Relaxed structures: TiNb2MoN4

In TiNb2MoN4, every Nb atom was replaced by V, Zr or Ru. Each began in the structure of TiNb2MoN4, and the atoms and the lattice relaxed within its symmetry.

TiNb2MoN4 (P3m1), relaxed in PBEsol:
{"group": "P3m1", "cell": {"a": 2.882, "c": 11.294}, "sites": [["Mo", "1a", 0, 0, 0.5045], ["N", "1b", "1/3", "2/3", 0.1277], ["N", "1b", "1/3", "2/3", 0.3781], ["N", "1c", "2/3", "1/3", 0.6277], ["N", "1c", "2/3", "1/3", 0.8669], ["Nb", "1a", 0, 0, 0.2524], ["Nb", "1a", 0, 0, 0.9951], ["Ti", "1a", 0, 0, 0.7475]]}

TiNb2MoN4 (P3m1), relaxed in r2SCAN:
{"group": "P3m1", "cell": {"a": 2.903, "c": 11.351}, "sites": [["Mo", "1a", 0, 0, 0.5045], ["N", "1b", "1/3", "2/3", 0.1277], ["N", "1b", "1/3", "2/3", 0.378], ["N", "1c", "2/3", "1/3", 0.6281], ["N", "1c", "2/3", "1/3", 0.8668], ["Nb", "1a", 0, 0, 0.2525], ["Nb", "1a", 0, 0, 0.9951], ["Ti", "1a", 0, 0, 0.7474]]}

TiNb2MoN4 (P3m1), relaxed in HSE06:
{"group": "P3m1", "cell": {"a": 2.884, "c": 11.28}, "sites": [["Mo", "1a", 0, 0, 0.5043], ["N", "1b", "1/3", "2/3", 0.1278], ["N", "1b", "1/3", "2/3", 0.378], ["N", "1c", "2/3", "1/3", 0.6282], ["N", "1c", "2/3", "1/3", 0.8669], ["Nb", "1a", 0, 0, 0.2526], ["Nb", "1a", 0, 0, 0.9952], ["Ti", "1a", 0, 0, 0.747]]}

TiNb2MoN4 (P3m1), relaxed in HSEsol:
{"group": "P3m1", "cell": {"a": 2.867, "c": 11.225}, "sites": [["Mo", "1a", 0, 0, 0.5044], ["N", "1b", "1/3", "2/3", 0.1278], ["N", "1b", "1/3", "2/3", 0.3782], ["N", "1c", "2/3", "1/3", 0.6283], ["N", "1c", "2/3", "1/3", 0.8666], ["Nb", "1a", 0, 0, 0.2526], ["Nb", "1a", 0, 0, 0.9951], ["Ti", "1a", 0, 0, 0.747]]}

TiV2MoN4 (P3m1), relaxed in PBEsol:
{"group": "P3m1", "cell": {"a": 2.779, "c": 10.784}, "sites": [["Mo", "1a", 0, 0, 0.4976], ["N", "1b", "1/3", "2/3", 0.1248], ["N", "1b", "1/3", "2/3", 0.3616], ["N", "1c", "2/3", "1/3", 0.6288], ["N", "1c", "2/3", "1/3", 0.8847], ["Ti", "1a", 0, 0, 0.7559], ["V", "1a", 0, 0, 0.0024], ["V", "1a", 0, 0, 0.2443]]}

TiV2MoN4 (P3m1), relaxed in r2SCAN:
{"group": "P3m1", "cell": {"a": 2.8, "c": 10.819}, "sites": [["Mo", "1a", 0, 0, 0.4978], ["N", "1b", "1/3", "2/3", 0.1237], ["N", "1b", "1/3", "2/3", 0.3612], ["N", "1c", "2/3", "1/3", 0.6295], ["N", "1c", "2/3", "1/3", 0.8854], ["Ti", "1a", 0, 0, 0.756], ["V", "1a", 0, 0, 0.0024], ["V", "1a", 0, 0, 0.244]]}

TiV2MoN4 (P3m1), relaxed in HSE06:
{"group": "P3m1", "cell": {"a": 2.776, "c": 10.767}, "sites": [["Mo", "1a", 0, 0, 0.4976], ["N", "1b", "1/3", "2/3", 0.1247], ["N", "1b", "1/3", "2/3", 0.3611], ["N", "1c", "2/3", "1/3", 0.6291], ["N", "1c", "2/3", "1/3", 0.8853], ["Ti", "1a", 0, 0, 0.7553], ["V", "1a", 0, 0, 0.0027], ["V", "1a", 0, 0, 0.2443]]}

TiV2MoN4 (P3m1), relaxed in HSEsol:
{"group": "P3m1", "cell": {"a": 2.757, "c": 10.713}, "sites": [["Mo", "1a", 0, 0, 0.4975], ["N", "1b", "1/3", "2/3", 0.1248], ["N", "1b", "1/3", "2/3", 0.3609], ["N", "1c", "2/3", "1/3", 0.6292], ["N", "1c", "2/3", "1/3", 0.8853], ["Ti", "1a", 0, 0, 0.7554], ["V", "1a", 0, 0, 0.0027], ["V", "1a", 0, 0, 0.2442]]}

TiZr2MoN4 (P3m1), spin-polarized, unstable to distortion according to a learned potential, relaxed in r2SCAN (doubtful):
{"group": "P3m1", "cell": {"a": 3.02, "c": 11.313}, "sites": [["Mo", "1a", 0, 0, 0.5065], ["N", "1b", "1/3", "2/3", 0.1222], ["N", "1b", "1/3", "2/3", 0.3875], ["N", "1c", "2/3", "1/3", 0.6276], ["N", "1c", "2/3", "1/3", 0.8638], ["Ti", "1a", 0, 0, 0.7452], ["Zr", "1a", 0, 0, 0.254], ["Zr", "1a", 0, 0, 0.9933]]}

TiZr2MoN4 (P3m1), spin-polarized, unstable to distortion according to a learned potential, relaxed in HSE06 (doubtful):
{"group": "P3m1", "cell": {"a": 3.0, "c": 11.258}, "sites": [["Mo", "1a", 0, 0, 0.5064], ["N", "1b", "1/3", "2/3", 0.1225], ["N", "1b", "1/3", "2/3", 0.387], ["N", "1c", "2/3", "1/3", 0.6279], ["N", "1c", "2/3", "1/3", 0.8633], ["Ti", "1a", 0, 0, 0.7454], ["Zr", "1a", 0, 0, 0.2539], ["Zr", "1a", 0, 0, 0.9935]]}

TiZr2MoN4 (P3m1), spin-polarized, unstable to distortion according to a learned potential, relaxed in HSEsol (doubtful):
{"group": "P3m1", "cell": {"a": 2.98, "c": 11.203}, "sites": [["Mo", "1a", 0, 0, 0.5066], ["N", "1b", "1/3", "2/3", 0.1227], ["N", "1b", "1/3", "2/3", 0.3872], ["N", "1c", "2/3", "1/3", 0.6279], ["N", "1c", "2/3", "1/3", 0.8628], ["Ti", "1a", 0, 0, 0.7455], ["Zr", "1a", 0, 0, 0.2538], ["Zr", "1a", 0, 0, 0.9935]]}

TiRu2MoN4 (P3m1), unstable to distortion according to a learned potential, relaxed in HSE06:
{"group": "P3m1", "cell": {"a": 2.897, "c": 10.889}, "sites": [["Mo", "1a", 0, 0, 0.5046], ["N", "1b", "1/3", "2/3", 0.1055], ["N", "1b", "1/3", "2/3", 0.365], ["N", "1c", "2/3", "1/3", 0.6258], ["N", "1c", "2/3", "1/3", 0.8628], ["Ru", "1a", 0, 0, 0.0045], ["Ru", "1a", 0, 0, 0.2684], ["Ti", "1a", 0, 0, 0.7635]]}

TiRu2MoN4 (P3m1), unstable to distortion according to a learned potential, relaxed in HSEsol:
{"group": "P3m1", "cell": {"a": 2.874, "c": 10.821}, "sites": [["Mo", "1a", 0, 0, 0.5044], ["N", "1b", "1/3", "2/3", 0.1064], ["N", "1b", "1/3", "2/3", 0.365], ["N", "1c", "2/3", "1/3", 0.6262], ["N", "1c", "2/3", "1/3", 0.8637], ["Ru", "1a", 0, 0, 0.0041], ["Ru", "1a", 0, 0, 0.2671], ["Ti", "1a", 0, 0, 0.763]]}

TiZr2MoN4 (P3m1), held on the lattice of TiNb2MoN4, spin-polarized, relaxed in PBEsol:
{"group": "P3m1", "cell": {"a": 2.882, "c": 11.294}, "sites": [["Mo", "1a", 0, 0, 0.5066], ["N", "1b", "1/3", "2/3", 0.1238], ["N", "1b", "1/3", "2/3", 0.387], ["N", "1c", "2/3", "1/3", 0.6292], ["N", "1c", "2/3", "1/3", 0.8604], ["Ti", "1a", 0, 0, 0.7464], ["Zr", "1a", 0, 0, 0.253], ["Zr", "1a", 0, 0, 0.9935]]}

TiZr2MoN4 (P3m1), held on the lattice of TiNb2MoN4, spin-polarized, relaxed in r2SCAN (doubtful):
{"group": "P3m1", "cell": {"a": 2.903, "c": 11.351}, "sites": [["Mo", "1a", 0, 0, 0.5067], ["N", "1b", "1/3", "2/3", 0.1239], ["N", "1b", "1/3", "2/3", 0.3872], ["N", "1c", "2/3", "1/3", 0.6288], ["N", "1c", "2/3", "1/3", 0.8606], ["Ti", "1a", 0, 0, 0.7461], ["Zr", "1a", 0, 0, 0.2533], ["Zr", "1a", 0, 0, 0.9934]]}

TiZr2MoN4 (P3m1), held on the lattice of TiNb2MoN4, spin-polarized, relaxed in HSE06 (doubtful):
{"group": "P3m1", "cell": {"a": 2.884, "c": 11.28}, "sites": [["Mo", "1a", 0, 0, 0.5066], ["N", "1b", "1/3", "2/3", 0.1245], ["N", "1b", "1/3", "2/3", 0.3872], ["N", "1c", "2/3", "1/3", 0.6285], ["N", "1c", "2/3", "1/3", 0.8601], ["Ti", "1a", 0, 0, 0.746], ["Zr", "1a", 0, 0, 0.2535], ["Zr", "1a", 0, 0, 0.9936]]}

TiZr2MoN4 (P3m1), held on the lattice of TiNb2MoN4, spin-polarized, relaxed in HSEsol (doubtful):
{"group": "P3m1", "cell": {"a": 2.867, "c": 11.225}, "sites": [["Mo", "1a", 0, 0, 0.5067], ["N", "1b", "1/3", "2/3", 0.1245], ["N", "1b", "1/3", "2/3", 0.3873], ["N", "1c", "2/3", "1/3", 0.6287], ["N", "1c", "2/3", "1/3", 0.8598], ["Ti", "1a", 0, 0, 0.746], ["Zr", "1a", 0, 0, 0.2535], ["Zr", "1a", 0, 0, 0.9935]]}
